Relaxed structures: Cd4HgSe5

Biaxial strain was applied to Cd4HgSe5 in the (0001) plane. Positive strain is tensile. The atoms and the rest of the lattice relaxed, so that the only stress is the imposed one.

Cd4HgSe5 (P3m1), relaxed in r2SCAN (VASP):
{"group": "P3m1", "cell": {"a": 4.351, "c": 35.482}, "sites": [["Cd", "1a", 0, 0, 0.1024], ["Cd", "1a", 0, 0, 0.3017], ["Cd", "1a", 0, 0, 0.5011], ["Cd", "1a", 0, 0, 0.7004], ["Cd", "1b", "1/3", "2/3", 0.202], ["Cd", "1b", "1/3", "2/3", 0.4014], ["Cd", "1b", "1/3", "2/3", 0.6008], ["Cd", "1b", "1/3", "2/3", 0.8002], ["Hg", "1a", 0, 0, 0.9003], ["Hg", "1b", "1/3", "2/3", 0.0015], ["Se", "1a", 0, 0, 0.0273], ["Se", "1a", 0, 0, 0.2267], ["Se", "1a", 0, 0, 0.426], ["Se", "1a", 0, 0, 0.6254], ["Se", "1a", 0, 0, 0.8246], ["Se", "1b", "1/3", "2/3", 0.127], ["Se", "1b", "1/3", "2/3", 0.3264], ["Se", "1b", "1/3", "2/3", 0.5257], ["Se", "1b", "1/3", "2/3", 0.725], ["Se", "1b", "1/3", "2/3", 0.926]]}

Cd4HgSe5 (P3m1), -1.2% biaxial strain in the (0001) plane, relaxed in r2SCAN (VASP):
{"group": "P3m1", "cell": {"a": 4.299, "c": 35.871}, "sites": [["Cd", "1a", 0, 0, 0.1019], ["Cd", "1a", 0, 0, 0.3012], ["Cd", "1a", 0, 0, 0.5006], ["Cd", "1a", 0, 0, 0.6999], ["Cd", "1b", "1/3", "2/3", 0.2015], ["Cd", "1b", "1/3", "2/3", 0.4009], ["Cd", "1b", "1/3", "2/3", 0.6003], ["Cd", "1b", "1/3", "2/3", 0.7997], ["Hg", "1a", 0, 0, 0.8997], ["Hg", "1b", "1/3", "2/3", 0.0009], ["Se", "1a", 0, 0, 0.0278], ["Se", "1a", 0, 0, 0.2272], ["Se", "1a", 0, 0, 0.4266], ["Se", "1a", 0, 0, 0.6259], ["Se", "1a", 0, 0, 0.8252], ["Se", "1b", "1/3", "2/3", 0.1275], ["Se", "1b", "1/3", "2/3", 0.3269], ["Se", "1b", "1/3", "2/3", 0.5262], ["Se", "1b", "1/3", "2/3", 0.7256], ["Se", "1b", "1/3", "2/3", 0.9265]]}

Cd4HgSe5 (P3m1), -1.2% biaxial strain in the (0001) plane, relaxed in PBEsol (VASP):
{"group": "P3m1", "cell": {"a": 4.265, "c": 35.615}, "sites": [["Cd", "1a", 0, 0, 0.102], ["Cd", "1a", 0, 0, 0.3013], ["Cd", "1a", 0, 0, 0.5005], ["Cd", "1a", 0, 0, 0.6998], ["Cd", "1b", "1/3", "2/3", 0.2016], ["Cd", "1b", "1/3", "2/3", 0.4009], ["Cd", "1b", "1/3", "2/3", 0.6001], ["Cd", "1b", "1/3", "2/3", 0.7995], ["Hg", "1a", 0, 0, 0.8996], ["Hg", "1b", "1/3", "2/3", 0.001], ["Se", "1a", 0, 0, 0.0278], ["Se", "1a", 0, 0, 0.2272], ["Se", "1a", 0, 0, 0.4265], ["Se", "1a", 0, 0, 0.6259], ["Se", "1a", 0, 0, 0.8253], ["Se", "1b", "1/3", "2/3", 0.1275], ["Se", "1b", "1/3", "2/3", 0.3269], ["Se", "1b", "1/3", "2/3", 0.5262], ["Se", "1b", "1/3", "2/3", 0.7256], ["Se", "1b", "1/3", "2/3", 0.9267]]}

Cd4HgSe5 (P3m1), +1.2% biaxial strain in the (0001) plane, relaxed in r2SCAN (VASP):
{"group": "P3m1", "cell": {"a": 4.404, "c": 35.096}, "sites": [["Cd", "1a", 0, 0, 0.103], ["Cd", "1a", 0, 0, 0.3023], ["Cd", "1a", 0, 0, 0.5016], ["Cd", "1a", 0, 0, 0.7009], ["Cd", "1b", "1/3", "2/3", 0.2026], ["Cd", "1b", "1/3", "2/3", 0.4019], ["Cd", "1b", "1/3", "2/3", 0.6012], ["Cd", "1b", "1/3", "2/3", 0.8007], ["Hg", "1a", 0, 0, 0.9008], ["Hg", "1b", "1/3", "2/3", 0.0022], ["Se", "1a", 0, 0, 0.0268], ["Se", "1a", 0, 0, 0.2262], ["Se", "1a", 0, 0, 0.4255], ["Se", "1a", 0, 0, 0.6248], ["Se", "1a", 0, 0, 0.8241], ["Se", "1b", "1/3", "2/3", 0.1265], ["Se", "1b", "1/3", "2/3", 0.3258], ["Se", "1b", "1/3", "2/3", 0.5252], ["Se", "1b", "1/3", "2/3", 0.7245], ["Se", "1b", "1/3", "2/3", 0.9255]]}

Cd4HgSe5 (P3m1), +1.2% biaxial strain in the (0001) plane, relaxed in PBEsol (VASP):
{"group": "P3m1", "cell": {"a": 4.369, "c": 34.839}, "sites": [["Cd", "1a", 0, 0, 0.1031], ["Cd", "1a", 0, 0, 0.3023], ["Cd", "1a", 0, 0, 0.5015], ["Cd", "1a", 0, 0, 0.7008], ["Cd", "1b", "1/3", "2/3", 0.2026], ["Cd", "1b", "1/3", "2/3", 0.4019], ["Cd", "1b", "1/3", "2/3", 0.6011], ["Cd", "1b", "1/3", "2/3", 0.8005], ["Hg", "1a", 0, 0, 0.9008], ["Hg", "1b", "1/3", "2/3", 0.0024], ["Se", "1a", 0, 0, 0.0269], ["Se", "1a", 0, 0, 0.2262], ["Se", "1a", 0, 0, 0.4255], ["Se", "1a", 0, 0, 0.6248], ["Se", "1a", 0, 0, 0.8242], ["Se", "1b", "1/3", "2/3", 0.1265], ["Se", "1b", "1/3", "2/3", 0.3258], ["Se", "1b", "1/3", "2/3", 0.5251], ["Se", "1b", "1/3", "2/3", 0.7245], ["Se", "1b", "1/3", "2/3", 0.9257]]}

Cd4HgSe5 (P3m1), +2.4% biaxial strain in the (0001) plane, relaxed in r2SCAN (VASP):
{"group": "P3m1", "cell": {"a": 4.456, "c": 34.714}, "sites": [["Cd", "1a", 0, 0, 0.1035], ["Cd", "1a", 0, 0, 0.3028], ["Cd", "1a", 0, 0, 0.502], ["Cd", "1a", 0, 0, 0.7013], ["Cd", "1b", "1/3", "2/3", 0.2031], ["Cd", "1b", "1/3", "2/3", 0.4024], ["Cd", "1b", "1/3", "2/3", 0.6017], ["Cd", "1b", "1/3", "2/3", 0.801], ["Hg", "1a", 0, 0, 0.9013], ["Hg", "1b", "1/3", "2/3", 0.0028], ["Se", "1a", 0, 0, 0.0264], ["Se", "1a", 0, 0, 0.2258], ["Se", "1a", 0, 0, 0.425], ["Se", "1a", 0, 0, 0.6243], ["Se", "1a", 0, 0, 0.8235], ["Se", "1b", "1/3", "2/3", 0.1261], ["Se", "1b", "1/3", "2/3", 0.3254], ["Se", "1b", "1/3", "2/3", 0.5246], ["Se", "1b", "1/3", "2/3", 0.7239], ["Se", "1b", "1/3", "2/3", 0.925]]}

Cd4HgSe5 (P3m1), +2.4% biaxial strain in the (0001) plane, relaxed in PBEsol (VASP):
{"group": "P3m1", "cell": {"a": 4.42, "c": 34.456}, "sites": [["Cd", "1a", 0, 0, 0.1036], ["Cd", "1a", 0, 0, 0.3028], ["Cd", "1a", 0, 0, 0.502], ["Cd", "1a", 0, 0, 0.7012], ["Cd", "1b", "1/3", "2/3", 0.2031], ["Cd", "1b", "1/3", "2/3", 0.4024], ["Cd", "1b", "1/3", "2/3", 0.6016], ["Cd", "1b", "1/3", "2/3", 0.8009], ["Hg", "1a", 0, 0, 0.9013], ["Hg", "1b", "1/3", "2/3", 0.003], ["Se", "1a", 0, 0, 0.0264], ["Se", "1a", 0, 0, 0.2257], ["Se", "1a", 0, 0, 0.425], ["Se", "1a", 0, 0, 0.6243], ["Se", "1a", 0, 0, 0.8236], ["Se", "1b", "1/3", "2/3", 0.126], ["Se", "1b", "1/3", "2/3", 0.3254], ["Se", "1b", "1/3", "2/3", 0.5246], ["Se", "1b", "1/3", "2/3", 0.7239], ["Se", "1b", "1/3", "2/3", 0.9252]]}

Cd4HgSe5 (P3m1), +2.4% biaxial strain in the (0001) plane, other dimensions held, relaxed in r2SCAN (VASP):
{"group": "P3m1", "cell": {"a": 4.456, "c": 35.483}, "sites": [["Cd", "1a", 0, 0, 0.1029], ["Cd", "1a", 0, 0, 0.3022], ["Cd", "1a", 0, 0, 0.5016], ["Cd", "1a", 0, 0, 0.7008], ["Cd", "1b", "1/3", "2/3", 0.2025], ["Cd", "1b", "1/3", "2/3", 0.4019], ["Cd", "1b", "1/3", "2/3", 0.6012], ["Cd", "1b", "1/3", "2/3", 0.8006], ["Hg", "1a", 0, 0, 0.9008], ["Hg", "1b", "1/3", "2/3", 0.0022], ["Se", "1a", 0, 0, 0.0268], ["Se", "1a", 0, 0, 0.2262], ["Se", "1a", 0, 0, 0.4256], ["Se", "1a", 0, 0, 0.6248], ["Se", "1a", 0, 0, 0.824], ["Se", "1b", "1/3", "2/3", 0.1266], ["Se", "1b", "1/3", "2/3", 0.3259], ["Se", "1b", "1/3", "2/3", 0.5252], ["Se", "1b", "1/3", "2/3", 0.7245], ["Se", "1b", "1/3", "2/3", 0.9255]]}

Cd4HgSe5 (P3m1), +2.4% biaxial strain in the (0001) plane, other dimensions held, relaxed in PBEsol (VASP):
{"group": "P3m1", "cell": {"a": 4.42, "c": 35.224}, "sites": [["Cd", "1a", 0, 0, 0.1031], ["Cd", "1a", 0, 0, 0.3022], ["Cd", "1a", 0, 0, 0.5014], ["Cd", "1a", 0, 0, 0.7007], ["Cd", "1b", "1/3", "2/3", 0.2026], ["Cd", "1b", "1/3", "2/3", 0.4018], ["Cd", "1b", "1/3", "2/3", 0.601], ["Cd", "1b", "1/3", "2/3", 0.8005], ["Hg", "1a", 0, 0, 0.9008], ["Hg", "1b", "1/3", "2/3", 0.0024], ["Se", "1a", 0, 0, 0.0268], ["Se", "1a", 0, 0, 0.2262], ["Se", "1a", 0, 0, 0.4255], ["Se", "1a", 0, 0, 0.6248], ["Se", "1a", 0, 0, 0.8243], ["Se", "1b", "1/3", "2/3", 0.1265], ["Se", "1b", "1/3", "2/3", 0.3258], ["Se", "1b", "1/3", "2/3", 0.5251], ["Se", "1b", "1/3", "2/3", 0.7246], ["Se", "1b", "1/3", "2/3", 0.9258]]}
